Relaxed structures: Hf4S7Te

In Hf4S7Te, one Te atom in 4 was replaced by Sb or Bi. All runs used one cell of 48 atoms, in which the atoms and the lattice relaxed.

Hf4S7Te (Pm), relaxed in r2SCAN+D3(BJ):
{"group": "Pm", "cell": {"a": 6.348, "b": 3.665, "c": 12.196, "beta": 90.14}, "sites": [["Hf", "1a", 0.4931, 0, 0.5145], ["Hf", "1a", 0.501, 0, 0.9917], ["Hf", "1b", 0.0015, 0.5, 0.9927], ["Hf", "1b", 0.0046, 0.5, 0.5165], ["S", "1a", 0.1634, 0, 0.6308], ["S", "1a", 0.1695, 0, 0.1094], ["S", "1a", 0.8346, 0, 0.8762], ["S", "1b", 0.3324, 0.5, 0.3977], ["S", "1b", 0.3333, 0.5, 0.8755], ["S", "1b", 0.6673, 0.5, 0.1083], ["S", "1b", 0.6687, 0.5, 0.6278], ["Te", "1a", 0.8306, 0, 0.3589]]}

Hf4S7Te (Pm), relaxed in rVV10:
{"group": "Pm", "cell": {"a": 6.414, "b": 3.699, "c": 12.152, "beta": 90.07}, "sites": [["Hf", "1a", 0.4931, 0, 0.5146], ["Hf", "1a", 0.5008, 0, 0.9916], ["Hf", "1b", 0.0014, 0.5, 0.9926], ["Hf", "1b", 0.0049, 0.5, 0.5174], ["S", "1a", 0.1638, 0, 0.6333], ["S", "1a", 0.1691, 0, 0.1115], ["S", "1a", 0.8346, 0, 0.8741], ["S", "1b", 0.3326, 0.5, 0.3956], ["S", "1b", 0.3332, 0.5, 0.8733], ["S", "1b", 0.6666, 0.5, 0.1103], ["S", "1b", 0.6687, 0.5, 0.6298], ["Te", "1a", 0.8314, 0, 0.3557]]}

Hf4S7Te (Pm), relaxed in HSE06+D3(BJ):
{"group": "Pm", "cell": {"a": 6.286, "b": 3.638, "c": 11.715, "beta": 90.25}, "sites": [["Hf", "1a", 0.4931, 0, 0.5128], ["Hf", "1a", 0.5011, 0, 0.9925], ["Hf", "1b", 0.0018, 0.5, 0.9943], ["Hf", "1b", 0.0039, 0.5, 0.5153], ["S", "1a", 0.1645, 0, 0.635], ["S", "1a", 0.1704, 0, 0.1164], ["S", "1a", 0.835, 0, 0.8725], ["S", "1b", 0.3318, 0.5, 0.3903], ["S", "1b", 0.3327, 0.5, 0.8714], ["S", "1b", 0.6668, 0.5, 0.1146], ["S", "1b", 0.6679, 0.5, 0.6321], ["Te", "1a", 0.8311, 0, 0.3529]]}

Sb substituting for Te in Hf4S7Te (Pm), 1 in 4, relaxed in r2SCAN+D3(BJ):
48
Lattice="6.3629 7.2616 0.0078 6.3629 -7.2616 0.0078 -6.3773 0 -12.2721" pbc="T T T"
Hf -0.019 -5.446 -12.17
Hf 3.163 -3.629 -12.155
Hf -0.021 -1.815 -12.161
Hf -3.195 0 -12.168
Hf -0.021 1.815 -12.161
Hf 3.163 3.629 -12.155
Hf -0.019 5.446 -12.17
Hf 3.163 0 -12.141
S -5.318 0 -10.753
S 1.043 -3.633 -10.741
S -2.135 -1.815 -10.736
S 4.235 -1.819 -10.725
S 1.04 0 -10.732
S -2.135 1.815 -10.736
S 4.235 1.819 -10.725
S 1.043 3.633 -10.741
S 5.279 0 -7.775
S 2.109 -5.434 -7.723
S 5.322 -3.631 -7.741
S 2.083 -1.822 -7.688
S -1.033 0 -7.729
S 2.083 1.822 -7.688
S 5.322 3.631 -7.741
S 2.109 5.434 -7.723
Hf 6.324 -1.782 -6.378
Hf 6.324 1.782 -6.378
Hf 3.229 -3.626 -6.319
Hf -0.061 -1.818 -6.329
Hf -3.178 0 -6.328
Hf 3.202 0 -6.313
Hf -0.061 1.818 -6.329
Hf 3.229 3.626 -6.319
S 4.24 -5.439 -4.877
S 4.237 -1.809 -4.895
S 4.237 1.809 -4.895
S 4.24 5.439 -4.877
Te 1.071 -3.727 -4.39
Te 1.066 0 -4.384
Te 1.071 3.727 -4.39
Sb 7.452 0 -4.32
S 5.29 -3.629 -1.325
S 2.121 -1.818 -1.322
S 8.483 -1.808 -1.303
S 5.296 0 -1.325
S 11.648 0 -1.316
S 2.121 1.818 -1.322
S 8.483 1.808 -1.303
S 5.29 3.629 -1.325

Sb substituting for Te in Hf4S7Te (Pm), 1 in 4, relaxed in rVV10:
48
Lattice="6.4265 7.3347 0.0126 6.4265 -7.3347 0.0126 -6.4504 0 -12.2345" pbc="T T T"
Hf -0.028 -5.501 -12.127
Hf 3.188 -3.665 -12.113
Hf -0.03 -1.833 -12.113
Hf -3.233 0 -12.133
Hf 3.188 0 -12.09
Hf -0.03 1.833 -12.113
Hf 3.188 3.665 -12.113
Hf -0.028 5.501 -12.127
S 1.046 -3.671 -10.678
S -2.167 -1.833 -10.676
S 4.27 -1.839 -10.658
S -5.377 0 -10.697
S 1.042 0 -10.665
S -2.167 1.833 -10.676
S 4.27 1.839 -10.658
S 1.046 3.671 -10.678
S 5.326 0 -7.772
S 2.125 -5.487 -7.72
S 5.368 -3.667 -7.741
S 2.1 -1.84 -7.684
S -1.054 0 -7.737
S 2.1 1.84 -7.684
S 5.368 3.667 -7.741
S 2.125 5.487 -7.72
Hf 6.381 -1.801 -6.362
Hf 6.381 1.801 -6.362
Hf 3.256 -3.66 -6.295
Hf -0.07 -1.834 -6.319
Hf -3.218 0 -6.316
Hf 3.227 0 -6.287
Hf -0.07 1.834 -6.319
Hf 3.256 3.66 -6.295
S 4.276 -5.496 -4.833
S 4.274 -1.827 -4.849
S 4.274 1.827 -4.849
S 4.276 5.496 -4.833
Te 1.072 -3.763 -4.337
Te 1.065 0 -4.331
Sb 7.519 0 -4.255
Te 1.072 3.763 -4.337
S 5.347 -3.665 -1.342
S 2.146 -1.837 -1.343
S 8.572 -1.823 -1.314
S 5.356 0 -1.342
S 11.766 0 -1.327
S 2.146 1.837 -1.343
S 8.572 1.823 -1.314
S 5.347 3.665 -1.342

Sb substituting for Te in Hf4S7Te (Pm), 1 in 4, relaxed in HSE06+D3(BJ):
48
Lattice="6.3013 7.1821 0.0059 6.3013 -7.1821 0.0059 -6.3124 0 -11.8066" pbc="T T T"
Hf -0.019 -5.387 -11.73
Hf 3.135 -3.588 -11.71
Hf -0.021 -1.794 -11.715
Hf -3.161 0 -11.723
Hf 3.135 0 -11.685
Hf -0.021 1.794 -11.715
Hf 3.135 3.588 -11.71
Hf -0.019 5.387 -11.73
S 1.035 -3.595 -10.29
S -2.112 -1.795 -10.281
S 4.201 -1.802 -10.27
S -5.263 0 -10.303
S 1.03 0 -10.275
S -2.112 1.795 -10.281
S 4.201 1.802 -10.27
S 1.035 3.595 -10.29
S 2.098 -5.376 -7.479
S 5.266 -3.592 -7.503
S -1.027 0 -7.488
S 5.22 0 -7.537
S 5.266 3.592 -7.503
S 2.098 5.376 -7.479
S 2.071 -1.803 -7.447
S 2.071 1.803 -7.447
Hf 3.199 -3.586 -6.061
Hf -0.055 -1.8 -6.078
Hf 6.265 -1.761 -6.132
Hf -3.142 0 -6.066
Hf 3.172 0 -6.053
Hf -0.055 1.8 -6.078
Hf 6.265 1.761 -6.132
Hf 3.199 3.586 -6.061
S 4.21 -5.379 -4.604
S 4.203 -1.79 -4.624
S 4.203 1.79 -4.624
S 4.21 5.379 -4.604
Te 1.061 -3.69 -4.151
Te 1.061 3.69 -4.151
Te 1.056 0 -4.144
Sb 7.379 0 -4.08
S 5.233 -3.588 -1.36
S 2.102 -1.8 -1.353
S 5.244 0 -1.361
S 11.526 0 -1.351
S 2.102 1.8 -1.353
S 5.233 3.588 -1.36
S 8.402 -1.782 -1.33
S 8.402 1.782 -1.33

Bi substituting for Te in Hf4S7Te (Pm), 1 in 4, relaxed in r2SCAN+D3(BJ):
48
Lattice="6.3627 7.2557 0.0109 6.3627 -7.2557 0.0109 -6.383 0 -12.3267" pbc="T T T"
Hf -0.023 -5.442 -12.218
Hf 3.16 -3.627 -12.197
Hf -0.026 -1.815 -12.194
Hf -3.202 0 -12.217
Hf 3.161 0 -12.171
Hf -0.026 1.815 -12.194
Hf 3.16 3.627 -12.197
Hf -0.023 5.442 -12.218
S 1.039 -3.634 -10.781
S -2.144 -1.812 -10.778
S 4.233 -1.821 -10.764
S -5.323 0 -10.802
S 1.036 0 -10.765
S -2.144 1.812 -10.778
S 4.233 1.821 -10.764
S 1.039 3.634 -10.781
S 2.104 -5.431 -7.767
S 5.313 -3.642 -7.781
S -1.019 0 -7.765
S 5.267 0 -7.823
S 5.313 3.642 -7.781
S 2.104 5.431 -7.767
S 2.075 -1.826 -7.719
S 2.075 1.826 -7.719
Hf 3.226 -3.622 -6.351
Hf 6.308 -1.792 -6.446
Hf -3.16 0 -6.41
Hf 6.308 1.792 -6.446
Hf 3.226 3.622 -6.351
Hf -0.062 -1.815 -6.343
Hf 3.188 0 -6.346
Hf -0.062 1.815 -6.343
S 4.228 -5.442 -4.911
S 4.238 -1.804 -4.936
S 4.238 1.804 -4.936
S 4.228 5.442 -4.911
Te 1.064 -3.756 -4.422
Te 1.066 0 -4.406
Te 1.064 3.756 -4.422
Bi 7.461 0 -4.246
S 5.293 -3.622 -1.315
S 2.123 -1.818 -1.319
S 8.484 -1.805 -1.286
S 5.301 0 -1.31
S 11.646 0 -1.304
S 2.123 1.818 -1.319
S 8.484 1.805 -1.286
S 5.293 3.622 -1.315

Bi substituting for Te in Hf4S7Te (Pm), 1 in 4, relaxed in rVV10:
48
Lattice="6.4259 7.325 0.0165 6.4259 -7.325 0.0165 -6.4571 0 -12.2957" pbc="T T T"
Hf -0.032 -5.494 -12.183
Hf 3.184 -3.662 -12.159
Hf -3.242 0 -12.189
Hf 3.184 3.662 -12.159
Hf -0.032 5.494 -12.183
Hf -0.036 -1.833 -12.15
Hf 3.186 0 -12.123
Hf -0.036 1.833 -12.15
S -5.383 0 -10.753
S 1.042 -3.671 -10.723
S -2.177 -1.828 -10.722
S 4.268 -1.84 -10.7
S 1.037 0 -10.701
S -2.177 1.828 -10.722
S 4.268 1.84 -10.7
S 1.042 3.671 -10.723
S 2.117 -5.481 -7.769
S 5.356 -3.678 -7.786
S -1.036 0 -7.78
S 5.31 0 -7.825
S 5.356 3.678 -7.786
S 2.117 5.481 -7.769
S 2.089 -1.844 -7.716
S 2.089 1.844 -7.716
Hf 6.36 -1.814 -6.439
Hf -3.195 0 -6.414
Hf 6.36 1.814 -6.439
Hf 3.252 -3.654 -6.327
Hf -0.072 -1.829 -6.332
Hf 3.208 0 -6.321
Hf -0.072 1.829 -6.332
Hf 3.252 3.654 -6.327
S 4.259 -5.499 -4.87
S 4.274 -1.821 -4.892
S 4.274 1.821 -4.892
S 4.259 5.499 -4.87
Te 1.062 -3.798 -4.368
Te 1.063 0 -4.35
Te 1.062 3.798 -4.368
Bi 7.526 0 -4.177
S 5.35 -3.655 -1.333
S 2.149 -1.836 -1.343
S 8.574 -1.819 -1.295
S 5.362 0 -1.325
S 11.763 0 -1.315
S 2.149 1.836 -1.343
S 8.574 1.819 -1.295
S 5.35 3.655 -1.333

Bi substituting for Te in Hf4S7Te (Pm), 1 in 4, relaxed in HSE06+D3(BJ):
48
Lattice="6.3007 7.1772 0.0068 6.3007 -7.1772 0.0068 -6.3135 0 -11.8697" pbc="T T T"
Hf -0.018 -5.382 -11.791
Hf 3.136 -3.588 -11.761
Hf -0.022 -1.795 -11.755
Hf -3.166 0 -11.781
Hf -0.022 1.795 -11.755
Hf 3.136 3.588 -11.761
Hf -0.018 5.382 -11.791
Hf 3.137 0 -11.724
S -5.265 0 -10.361
S 1.035 -3.598 -10.34
S -2.117 -1.791 -10.331
S 4.205 -1.805 -10.32
S 1.03 0 -10.317
S -2.117 1.791 -10.331
S 4.205 1.805 -10.32
S 1.035 3.598 -10.34
S 5.21 0 -7.592
S 2.093 -5.37 -7.534
S 5.258 -3.603 -7.55
S 2.064 -1.806 -7.485
S -1.01 0 -7.533
S 2.064 1.806 -7.485
S 5.258 3.603 -7.55
S 2.093 5.37 -7.534
Hf 6.253 -1.772 -6.206
Hf -3.124 0 -6.157
Hf 6.253 1.772 -6.206
Hf 3.198 -3.583 -6.1
Hf -0.054 -1.796 -6.1
Hf 3.163 0 -6.093
Hf -0.054 1.796 -6.1
Hf 3.198 3.583 -6.1
S 4.203 -1.787 -4.671
S 4.203 1.787 -4.671
S 4.198 -5.384 -4.648
S 4.198 5.384 -4.648
Te 1.055 -3.716 -4.188
Te 1.057 0 -4.171
Te 1.055 3.716 -4.188
Bi 7.39 0 -4.027
S 5.236 -3.58 -1.351
S 2.104 -1.8 -1.351
S 2.104 1.8 -1.351
S 5.236 3.58 -1.351
S 8.403 -1.781 -1.31
S 5.247 0 -1.342
S 11.521 0 -1.343
S 8.403 1.781 -1.31
